Relaxed structures: Ti4MoCu3

A uniaxial stress strained Ti4MoCu3 along [100]. Positive strain is tensile. The atoms and the rest of the lattice relaxed, so that the only stress is the imposed one.

Ti4MoCu3 (P4/mmm), spin-polarized, relaxed in r2SCAN (VASP):
{"group": "P4/mmm", "cell": {"a": 3.134, "c": 12.071}, "sites": [["Cu", "1d", 0.5, 0.5, 0.5], ["Cu", "2h", 0.5, 0.5, 0.2504], ["Mo", "1c", 0.5, 0.5, 0], ["Ti", "2g", 0, 0, 0.1244], ["Ti", "2g", 0, 0, 0.3776]]}

Ti4MoCu3 (P4/mmm), -0.8% uniaxial strain along [100], spin-polarized, relaxed in r2SCAN (VASP):
{"group": "Pmmm", "cell": {"a": 3.108, "b": 3.142, "c": 12.109}, "sites": [["Cu", "1h", 0.5, 0.5, 0.5], ["Cu", "2t", 0.5, 0.5, 0.2502], ["Mo", "1f", 0.5, 0.5, 0], ["Ti", "2q", 0, 0, 0.1244], ["Ti", "2q", 0, 0, 0.3775]]}

Ti4MoCu3 (P4/mmm), -0.8% uniaxial strain along [100], spin-polarized, relaxed in PBEsol (VASP):
{"group": "Pmmm", "cell": {"a": 3.089, "b": 3.125, "c": 11.923}, "sites": [["Cu", "1h", 0.5, 0.5, 0.5], ["Cu", "2t", 0.5, 0.5, 0.2521], ["Mo", "1f", 0.5, 0.5, 0], ["Ti", "2q", 0, 0, 0.124], ["Ti", "2q", 0, 0, 0.3768]]}

Ti4MoCu3 (P4/mmm), -1.6% uniaxial strain along [100], spin-polarized, relaxed in r2SCAN (VASP):
{"group": "Pmmm", "cell": {"a": 3.083, "b": 3.152, "c": 12.145}, "sites": [["Cu", "1h", 0.5, 0.5, 0.5], ["Cu", "2t", 0.5, 0.5, 0.2501], ["Mo", "1f", 0.5, 0.5, 0], ["Ti", "2q", 0, 0, 0.1244], ["Ti", "2q", 0, 0, 0.3774]]}

Ti4MoCu3 (P4/mmm), -1.6% uniaxial strain along [100], spin-polarized, relaxed in PBEsol (VASP):
{"group": "Pmmm", "cell": {"a": 3.064, "b": 3.137, "c": 11.955}, "sites": [["Cu", "1h", 0.5, 0.5, 0.5], ["Cu", "2t", 0.5, 0.5, 0.2519], ["Mo", "1f", 0.5, 0.5, 0], ["Ti", "2q", 0, 0, 0.124], ["Ti", "2q", 0, 0, 0.3767]]}

Ti4MoCu3 (P4/mmm), -2.4% uniaxial strain along [100], spin-polarized, relaxed in r2SCAN (VASP):
{"group": "Pmmm", "cell": {"a": 3.058, "b": 3.164, "c": 12.182}, "sites": [["Cu", "1h", 0.5, 0.5, 0.5], ["Cu", "2t", 0.5, 0.5, 0.2499], ["Mo", "1f", 0.5, 0.5, 0], ["Ti", "2q", 0, 0, 0.1245], ["Ti", "2q", 0, 0, 0.3773]]}

Ti4MoCu3 (P4/mmm), -2.4% uniaxial strain along [100], spin-polarized, relaxed in PBEsol (VASP):
{"group": "Pmmm", "cell": {"a": 3.039, "b": 3.15, "c": 11.987}, "sites": [["Cu", "1h", 0.5, 0.5, 0.5], ["Cu", "2t", 0.5, 0.5, 0.2518], ["Mo", "1f", 0.5, 0.5, 0], ["Ti", "2q", 0, 0, 0.124], ["Ti", "2q", 0, 0, 0.3767]]}

Ti4MoCu3 (P4/mmm), -2.4% uniaxial strain along [100], other dimensions held, spin-polarized, relaxed in r2SCAN (VASP):
{"group": "Pmmm", "cell": {"a": 3.058, "b": 3.133, "c": 12.07}, "sites": [["Cu", "1h", 0.5, 0.5, 0.5], ["Cu", "2t", 0.5, 0.5, 0.2504], ["Mo", "1f", 0.5, 0.5, 0], ["Ti", "2q", 0, 0, 0.1249], ["Ti", "2q", 0, 0, 0.3774]]}

Ti4MoCu3 (P4/mmm), -2.4% uniaxial strain along [100], other dimensions held, spin-polarized, relaxed in PBEsol (VASP):
{"group": "Pmmm", "cell": {"a": 3.039, "b": 3.114, "c": 11.887}, "sites": [["Cu", "1h", 0.5, 0.5, 0.5], ["Cu", "2t", 0.5, 0.5, 0.252], ["Mo", "1f", 0.5, 0.5, 0], ["Ti", "2q", 0, 0, 0.1245], ["Ti", "2q", 0, 0, 0.3768]]}
